Tetragonal Ti4NbCo from first principles

The starting structure is a calculated one from the Alexandria database (agm003742420).

We optimised the atoms and lattice with plane-wave r2SCAN in our DFT code, keeping the symmetry. For comparison we relaxed it with the hybrid HSE06 (our DFT code), PBEsol (our DFT code) and the machine-learned potential MACE-MPA-0.

Computing times, on virtual CPUs of a shared Intel Xeon server
Method | k-points | One run
r2SCAN (our DFT code) | 12×12×4 | 3.1 min on 2 CPUs
PBEsol (our DFT code) | 12×12×4 | 2.4 min on 1 CPU
r2SCAN (our DFT code, second run) | 12×12×4 | 2.9 min on 1 CPU
mBEEF (VASP) | 12×12×4 | not given
HSEsol (our DFT code) | 10×10×3 | 2.2 min on 6 CPUs
HSE06 (our DFT code) | 10×10×3 | 2.2 min on 6 CPUs
MACE-MPA-0 | n/a | under 1 s on 1 CPU
PBEsol+DMFT (w2dynamics) | 12×12×4 | not given
One run is the wall time to compute the 6-atom cell from scratch, at fixed geometry with those k-points, plus any analysis of its bands, orbitals and charges, which differs between methods. DMFT's k-points and times are for primitive cells, which can have fewer atoms, and one run covers its bands and all the iterations of its loop.

r2SCAN tends to overstate a metal's moments. HSE06 tends to make a metal's bands too wide and its moments too large, so a GGA is often nearer to measurement. The density of states is a broadened average over interpolated bands, and can be 20% or more from the value at the Fermi level itself. Bulk Ti4NbCo was computed with parallel spins. At its relaxed geometry under PBEsol, one antiparallel start ends within 15 meV per magnetic atom, so the true order is left open. That test may not hold for r2SCAN, which finds much larger moments.

The crystal is tetragonal (P4/mmm). Its primitive cell in extended XYZ format, in Å:
6
Lattice="0 2.9686 0 0 0 2.9686 10.9109 0 0" pbc="T T T"
Ti 3.955 0 0
Ti 6.956 0 0
Ti 2.077 1.484 1.484
Ti 8.834 1.484 1.484
Co 5.455 1.484 1.484
Nb 0 0 0

At 0 K, r2SCAN finds no imaginary vibration at the zone centre.

Property | r2SCAN | HSE06 | PBEsol | MACE-MPA-0
Formation energy (eV/atom) | −0.082 | −0.101 | −0.100 | −0.102
Spin moment per atom (μB) | 0.09 | 0.16 | 0.03 | n/a
Volume per atom (Å³) | 16.03 | 16.22 | 15.39 | 15.95
Bulk modulus (GPa) | n/a | 136 | 145 | 144
Density of states at E_F (states/eV per atom) | 1.05 | 0.76 | 1.14 | n/a
Shear modulus (GPa) | n/a | 58 | 38 | 21
Debye temperature from elasticity (K) | n/a | 413 | 334 | 253
Highest phonon at Γ (cm⁻¹) | 306 | 289 | 303 | 262

It has no band gap in r2SCAN. It has none in HSEsol or HSE06 either. Dynamical mean-field theory (PBEsol+DMFT in w2dynamics; U = 7.3 eV and J = 0.88 eV on Co d; U = 3 eV and J = 0.48 eV on Nb d; U = 3.7 eV and J = 0.57 eV on Ti d) describes the paramagnet at 600 K. Such results depend on U and J. The paramagnet is a Fermi liquid. It has a mass enhancement of 1.3 and no large unscreened d moment.